Relaxed structures: MoO3

Shear strain was applied to MoO3 between [010] and [100]. The strain is the decrease of the right angle between them, in hundredths of a radian. Only the atoms relaxed in the strained cells.

MoO3 (Pnma), +1.8% shear strain between [010] and [100], relaxed in rev-vdW-DF2 (VASP):
{"group": "P2_1/c", "cell": {"a": 3.703, "b": 3.903, "c": 14.138, "beta": 91.03}, "sites": [["Mo", "4e", 0.2463, 0.0712, 0.897], ["O", "4e", 0.2448, 0.5196, 0.913], ["O", "4e", 0.2452, 0.0319, 0.7784], ["O", "4e", 0.2529, 0.0009, 0.0653]]}

MoO3 (Pnma), +3.6% shear strain between [010] and [100], relaxed in rev-vdW-DF2 (VASP):
{"group": "P2_1/c", "cell": {"a": 3.704, "b": 3.903, "c": 14.139, "beta": 92.06}, "sites": [["Mo", "4e", 0.2427, 0.0713, 0.897], ["O", "4e", 0.2394, 0.5196, 0.913], ["O", "4e", 0.2403, 0.032, 0.7784], ["O", "4e", 0.2558, 0.0008, 0.0653]]}

MoO3 (Pnma), +5.4% shear strain between [010] and [100], relaxed in rev-vdW-DF2 (VASP):
{"group": "P2_1/c", "cell": {"a": 3.705, "b": 3.903, "c": 14.142, "beta": 93.09}, "sites": [["Mo", "4e", 0.2389, 0.0713, 0.897], ["O", "4e", 0.2341, 0.5197, 0.9129], ["O", "4e", 0.2355, 0.032, 0.7784], ["O", "4e", 0.2588, 0.0007, 0.0651]]}
